Relaxed structures: Mo2GaC

In Mo2GaC, every Ga atom was replaced by Zn, Cd, In or Sn. Each began in the structure of Mo2GaC, and the atoms and the lattice relaxed within its symmetry.

Mo2GaC (R3m), relaxed in GAM (VASP):
{"group": "R3m", "cell": {"a": 2.981, "c": 20.307}, "sites": [["C", "3a", 0, 0, 0.6066], ["Ga", "3a", 0, 0, 0.4398], ["Mo", "3a", 0, 0, 0.2148], ["Mo", "3a", 0, 0, 0.9991]]}

Mo2ZnC (R3m), relaxed in PBEsol (VASP):
{"group": "R3m", "cell": {"a": 2.982, "c": 20.093}, "sites": [["C", "3a", 0, 0, 0.3935], ["Mo", "3a", 0, 0, 0.0007], ["Mo", "3a", 0, 0, 0.7856], ["Zn", "3a", 0, 0, 0.5598]]}

Mo2ZnC (R3m), relaxed in GAM (VASP):
{"group": "R3m", "cell": {"a": 2.971, "c": 20.612}, "sites": [["C", "3a", 0, 0, 0.6065], ["Mo", "3a", 0, 0, 0.2162], ["Mo", "3a", 0, 0, 0.9974], ["Zn", "3a", 0, 0, 0.4402]]}

Mo2CdC (R3m), relaxed in PBEsol (VASP):
{"group": "R3m", "cell": {"a": 3.025, "c": 21.386}, "sites": [["C", "3a", 0, 0, 0.3935], ["Cd", "3a", 0, 0, 0.5597], ["Mo", "3a", 0, 0, 0.006], ["Mo", "3a", 0, 0, 0.7806]]}

Mo2CdC (R3m), relaxed in GAM (VASP):
{"group": "R3m", "cell": {"a": 3.036, "c": 21.757}, "sites": [["C", "3a", 0, 0, 0.3934], ["Cd", "3a", 0, 0, 0.5597], ["Mo", "3a", 0, 0, 0.0078], ["Mo", "3a", 0, 0, 0.7788]]}

Mo2InC (R3m), relaxed in PBEsol (VASP):
{"group": "R3m", "cell": {"a": 3.074, "c": 20.941}, "sites": [["C", "3a", 0, 0, 0.3933], ["In", "3a", 0, 0, 0.5602], ["Mo", "3a", 0, 0, 0.0054], ["Mo", "3a", 0, 0, 0.7807]]}

Mo2InC (R3m), relaxed in GAM (VASP):
{"group": "R3m", "cell": {"a": 3.071, "c": 21.305}, "sites": [["C", "3a", 0, 0, 0.3933], ["In", "3a", 0, 0, 0.5601], ["Mo", "3a", 0, 0, 0.0068], ["Mo", "3a", 0, 0, 0.7796]]}

Mo2SnC (R3m), relaxed in PBEsol (VASP):
{"group": "R3m", "cell": {"a": 3.141, "c": 20.282}, "sites": [["C", "3a", 0, 0, 0.6071], ["Mo", "3a", 0, 0, 0.2193], ["Mo", "3a", 0, 0, 0.9941], ["Sn", "3a", 0, 0, 0.4398]]}

Mo2SnC (R3m), relaxed in GAM (VASP):
{"group": "R3m", "cell": {"a": 3.112, "c": 20.73}, "sites": [["C", "3a", 0, 0, 0.6071], ["Mo", "3a", 0, 0, 0.2199], ["Mo", "3a", 0, 0, 0.9933], ["Sn", "3a", 0, 0, 0.44]]}

Mo2CdC (R3m), held on the lattice of Mo2GaC, relaxed in r2SCAN (VASP):
{"group": "R3m", "cell": {"a": 3.027, "c": 19.924}, "sites": [["C", "3a", 0, 0, 0.3934], ["Cd", "3a", 0, 0, 0.5598], ["Mo", "3a", 0, 0, 0.004], ["Mo", "3a", 0, 0, 0.7824]]}

Mo2CdC (R3m), held on the lattice of Mo2GaC, relaxed in PBEsol (VASP):
{"group": "R3m", "cell": {"a": 3.007, "c": 19.84}, "sites": [["C", "3a", 0, 0, 0.3935], ["Cd", "3a", 0, 0, 0.5598], ["Mo", "3a", 0, 0, 0.0039], ["Mo", "3a", 0, 0, 0.7826]]}

Mo2CdC (R3m), held on the lattice of Mo2GaC, relaxed in GAM (VASP):
{"group": "R3m", "cell": {"a": 2.981, "c": 20.307}, "sites": [["C", "3a", 0, 0, 0.3935], ["Cd", "3a", 0, 0, 0.5597], ["Mo", "3a", 0, 0, 0.0053], ["Mo", "3a", 0, 0, 0.7813]]}
